Relaxed structures: BaNiRuGe2

Superlattices of BaNiRuGe2 and BaPtRuGe2 were built with (001) interfaces. Each has n planes of Ni and then n of Pt, and n was varied. Each stands free: its atoms and lattice relaxed, so the two kinds of layer share one in-plane lattice. The two pure crystals are given unstrained, in the same structure.

BaNiRuGe2 (I-4m2), relaxed in r2SCAN (VASP):
{"group": "I-4m2", "cell": {"a": 4.061, "c": 12.614}, "sites": [["Ba", "2a", 0, 0, 0], ["Ge", "4e", 0, 0, 0.3497], ["Ni", "2d", 0, 0.5, 0.75], ["Ru", "2c", 0, 0.5, 0.25]]}

BaNiRuGe2 (I-4m2), relaxed in PBEsol (GPAW):
{"group": "I-4m2", "cell": {"a": 4.046, "c": 12.257}, "sites": [["Ba", "2a", 0, 0, 0], ["Ge", "4e", 0, 0, 0.3531], ["Ni", "2d", 0, 0.5, 0.75], ["Ru", "2c", 0, 0.5, 0.25]]}

Ba2NiPtRu2Ge4 (P-4m2), 1 + 1 superlattice, relaxed in PBEsol (GPAW):
{"group": "P-4m2", "cell": {"a": 4.124, "c": 12.038}, "sites": [["Ba", "2g", 0, 0.5, 0.2521], ["Ge", "2g", 0, 0.5, 0.6016], ["Ge", "2g", 0, 0.5, 0.8898], ["Ni", "1d", 0, 0, 0.5], ["Pt", "1b", 0.5, 0.5, 0], ["Ru", "1a", 0, 0, 0], ["Ru", "1c", 0.5, 0.5, 0.5]]}

Ba2NiPtRu2Ge4 (P-4m2), 2 + 2 superlattice, relaxed in r2SCAN (VASP):
{"group": "P-4m2", "cell": {"a": 4.138, "c": 24.826}, "sites": [["Ba", "1b", 0.5, 0.5, 0], ["Ba", "1c", 0.5, 0.5, 0.5], ["Ba", "2e", 0, 0, 0.2522], ["Ge", "2e", 0, 0, 0.0736], ["Ge", "2e", 0, 0, 0.4255], ["Ge", "2f", 0.5, 0.5, 0.1795], ["Ge", "2f", 0.5, 0.5, 0.3275], ["Ni", "2g", 0, 0.5, 0.3763], ["Pt", "2g", 0, 0.5, 0.8735], ["Ru", "2g", 0, 0.5, 0.1263], ["Ru", "2g", 0, 0.5, 0.6237]]}

Ba2NiPtRu2Ge4 (P-4m2), 2 + 2 superlattice, relaxed in PBEsol (GPAW):
{"group": "P-4m2", "cell": {"a": 4.124, "c": 24.076}, "sites": [["Ba", "1b", 0.5, 0.5, 0], ["Ba", "1c", 0.5, 0.5, 0.5], ["Ba", "2e", 0, 0, 0.2525], ["Ge", "2e", 0, 0, 0.0716], ["Ge", "2e", 0, 0, 0.4275], ["Ge", "2f", 0.5, 0.5, 0.1816], ["Ge", "2f", 0.5, 0.5, 0.3258], ["Ni", "2g", 0, 0.5, 0.3764], ["Pt", "2g", 0, 0.5, 0.8735], ["Ru", "2g", 0, 0.5, 0.1263], ["Ru", "2g", 0, 0.5, 0.6237]]}

BaPtRuGe2 (I-4m2), relaxed in PBEsol (GPAW):
{"group": "I-4m2", "cell": {"a": 4.184, "c": 11.9}, "sites": [["Ba", "2a", 0, 0, 0], ["Ge", "4e", 0, 0, 0.3588], ["Pt", "2d", 0, 0.5, 0.75], ["Ru", "2c", 0, 0.5, 0.25]]}
